Monoclinic Cs2RbCr3Se6 from first principles

Cs2RbCr3Se6 was derived from RbCrSe2 (R3m) by replacing 66.7% of the Rb by Cs in an ordered pattern.

HSE06: hybrid DFT, gave the structure
r2SCAN: meta-GGA DFT, relaxed for itself
PET-OMat-S: machine-learned potential, relaxed for itself

Computing times, on virtual CPUs of a shared AMD EPYC server
Method | k-points | One run
HSE06 | 3×3×2 | 2.4 min on 2 CPUs
r2SCAN | 5×5×3 | 2.7 min on 2 CPUs
r2SCAN+rVV10 | 5×5×3 | 2 min on 6 CPUs
PET-OMat-S | n/a | under 1 s on 1 CPU
PBEsol+DMFT (w2dynamics) | 6×6×4 | not given
One run is the wall time to compute the 12-atom cell from scratch, at fixed geometry with those k-points, plus any analysis of its bands, orbitals and charges, which differs between methods. Semilocal runs correct the energies, forces and stresses of HSE06 for a coarse k-mesh, and a single run's time leaves them out. DMFT's k-points and times are for primitive cells, which can have fewer atoms, and one run covers its bands and all the iterations of its loop.

The HSE06 k-mesh is coarse, which can put its gap about 0.05 eV off. Bulk Cs2RbCr3Se6 was computed with parallel spins. At its relaxed geometry under PBEsol, the lower of two antiparallel starts ends within 15 meV per magnetic atom, so the true order is left open.

The crystal is monoclinic (Cm). Its primitive cell in extended XYZ format, in Å:
12
Lattice="5.8125 3.3557 -0.0005 -5.8127 3.356 0.0009 -1.9384 1.1192 7.9701" pbc="T T T"
Cr -3.876 4.474 3.956
Cr -0.001 4.475 3.942
Cr -1.937 1.119 3.955
Se 1.943 5.575 2.637
Se 0.018 2.242 2.637
Se -1.964 5.608 2.637
Se -1.923 3.365 5.271
Se 1.922 3.365 5.272
Se 0 6.695 5.271
Cs 0.001 6.71 0.007
Cs -1.935 3.356 0.007
Rb -0.003 4.476 7.958

Property | HSE06 | r2SCAN | PET-OMat-S
Band gap (eV) | 1.70 | 1.33 | n/a
Formation energy (eV/atom) | −1.038 | −1.071 | −0.771
Spin moment per atom (μB) | 0.75 | 0.75 | n/a
Volume per atom (Å³) | 25.91 | 25.95 | 26.37
Bulk modulus (GPa) | 46 | 47 | 42
Shear modulus (GPa) | 28 | 28 | 24

Dynamical mean-field theory (PBEsol+DMFT in w2dynamics; U = 4.5 eV and J = 0.7 eV on Cr d; a static U of 3 eV on Se p) describes the paramagnet at 600 K. Such results depend on U and J, and a gap is typically 0.6 eV off. The paramagnet is an insulator, whose states are 47% Cr d just below the gap and 50% just above. It has a gap of about 1.3 eV and unscreened d moments of up to 3.3 μB.

At 0 K, PBEsol in a DFT program finds no imaginary vibration at the zone centre. Its HSE06 energy of mixing from RbCrSe2 and CsCrSe2 in the R3m structure is +3 meV/atom.